Relaxed structures: Ti4CrPd3

One point defect at a time was put into Ti4CrPd3: Cr vacancy; Pd vacancy (13-fold site). The perfect cell has 32 atoms. Its lattice was held, and the atoms relaxed.

Ti4CrPd3 (P4/mmm), relaxed in r2SCAN:
{"group": "P4/mmm", "cell": {"a": 2.979, "c": 13.569}, "sites": [["Cr", "1c", 0.5, 0.5, 0], ["Pd", "1d", 0.5, 0.5, 0.5], ["Pd", "2h", 0.5, 0.5, 0.2364], ["Ti", "2g", 0, 0, 0.1071], ["Ti", "2g", 0, 0, 0.3678]]}

Ti4CrPd3 (P4/mmm), relaxed in r2SCAN+rVV10:
{"group": "P4/mmm", "cell": {"a": 2.966, "c": 13.554}, "sites": [["Cr", "1c", 0.5, 0.5, 0], ["Pd", "1d", 0.5, 0.5, 0.5], ["Pd", "2h", 0.5, 0.5, 0.2364], ["Ti", "2g", 0, 0, 0.1072], ["Ti", "2g", 0, 0, 0.3678]]}

A neutral Cr vacancy in Ti4CrPd3 (P4/mmm), 32-atom cell, relaxed in r2SCAN:
{"group": "I4/mmm", "cell": {"a": 5.959, "c": 27.138}, "sites": [["Cr", "2a", 0, 0, 0], ["Cr", "4c", 0, 0.5, 0], ["Pd", "4d", 0, 0.5, 0.25], ["Pd", "4e", 0, 0, 0.1131], ["Pd", "4e", 0, 0, 0.257], ["Pd", "4e", 0, 0, 0.3761], ["Pd", "8g", 0, 0.5, 0.1181], ["Ti", "16m", 0.2407, 0.2407, 0.1838], ["Ti", "16m", 0.2464, 0.2464, 0.4477]]}

A neutral Cr vacancy in Ti4CrPd3 (P4/mmm), 32-atom cell, relaxed in PBEsol:
{"group": "I4/mmm", "cell": {"a": 5.839, "c": 27.58}, "sites": [["Cr", "2a", 0, 0, 0], ["Cr", "4c", 0, 0.5, 0], ["Pd", "4d", 0, 0.5, 0.25], ["Pd", "4e", 0, 0, 0.1131], ["Pd", "4e", 0, 0, 0.252], ["Pd", "4e", 0, 0, 0.3798], ["Pd", "8g", 0, 0.5, 0.1178], ["Ti", "16m", 0.2453, 0.2453, 0.1834], ["Ti", "16m", 0.246, 0.246, 0.4483]]}

A neutral Cr vacancy in Ti4CrPd3 (P4/mmm), 32-atom cell, relaxed in r2SCAN+rVV10:
{"group": "I4/mmm", "cell": {"a": 5.932, "c": 27.109}, "sites": [["Cr", "2b", 0, 0, 0.5], ["Cr", "4c", 0, 0.5, 0], ["Pd", "4d", 0, 0.5, 0.25], ["Pd", "4e", 0, 0, 0.1237], ["Pd", "4e", 0, 0, 0.2434], ["Pd", "4e", 0, 0, 0.3869], ["Pd", "8g", 0, 0.5, 0.1181], ["Ti", "16m", 0.2408, 0.2408, 0.3162], ["Ti", "16m", 0.246, 0.246, 0.0523]]}

A neutral Pd vacancy (13-fold site) in Ti4CrPd3 (P4/mmm), 32-atom cell, relaxed in r2SCAN:
{"group": "I4mm", "cell": {"a": 5.959, "c": 27.138}, "sites": [["Cr", "2a", 0, 0, 0.2493], ["Cr", "2a", 0, 0, 0.7528], ["Cr", "4b", 0, 0.5, 0.2521], ["Pd", "2a", 0, 0, 0.1316], ["Pd", "2a", 0, 0, 0.4927], ["Pd", "2a", 0, 0, 0.6319], ["Pd", "2a", 0, 0, 0.8683], ["Pd", "2a", 0, 0, 0.9921], ["Pd", "4b", 0, 0.5, 0.0014], ["Pd", "4b", 0, 0.5, 0.1328], ["Pd", "4b", 0, 0.5, 0.3696], ["Ti", "8c", 0.2427, 0.2427, 0.3058], ["Ti", "8c", 0.2446, 0.2446, 0.4318], ["Ti", "8c", 0.2487, 0.2487, 0.6975], ["Ti", "8c", 0.2497, 0.2497, 0.5653]]}

A neutral Pd vacancy (13-fold site) in Ti4CrPd3 (P4/mmm), 32-atom cell, relaxed in PBEsol:
{"group": "I4mm", "cell": {"a": 5.839, "c": 27.58}, "sites": [["Cr", "2a", 0, 0, 0.2488], ["Cr", "2a", 0, 0, 0.753], ["Cr", "4b", 0, 0.5, 0.2519], ["Pd", "2a", 0, 0, 0.1323], ["Pd", "2a", 0, 0, 0.495], ["Pd", "2a", 0, 0, 0.632], ["Pd", "2a", 0, 0, 0.8667], ["Pd", "2a", 0, 0, 0.996], ["Pd", "4b", 0, 0.5, 0.0006], ["Pd", "4b", 0, 0.5, 0.1325], ["Pd", "4b", 0, 0.5, 0.3686], ["Ti", "8c", 0.2436, 0.2436, 0.305], ["Ti", "8c", 0.2472, 0.2472, 0.4321], ["Ti", "8c", 0.2486, 0.2486, 0.6978], ["Ti", "8c", 0.2492, 0.2492, 0.5654]]}

A neutral Pd vacancy (13-fold site) in Ti4CrPd3 (P4/mmm), 32-atom cell, relaxed in r2SCAN+rVV10:
{"group": "I4mm", "cell": {"a": 5.932, "c": 27.109}, "sites": [["Cr", "2a", 0, 0, 0.2492], ["Cr", "2a", 0, 0, 0.753], ["Cr", "4b", 0, 0.5, 0.2521], ["Pd", "2a", 0, 0, 0.1318], ["Pd", "2a", 0, 0, 0.4933], ["Pd", "2a", 0, 0, 0.6321], ["Pd", "2a", 0, 0, 0.8683], ["Pd", "2a", 0, 0, 0.9926], ["Pd", "4b", 0, 0.5, 0.001], ["Pd", "4b", 0, 0.5, 0.1327], ["Pd", "4b", 0, 0.5, 0.3695], ["Ti", "8c", 0.2426, 0.2426, 0.3059], ["Ti", "8c", 0.2445, 0.2445, 0.4317], ["Ti", "8c", 0.2487, 0.2487, 0.6975], ["Ti", "8c", 0.2497, 0.2497, 0.5653]]}
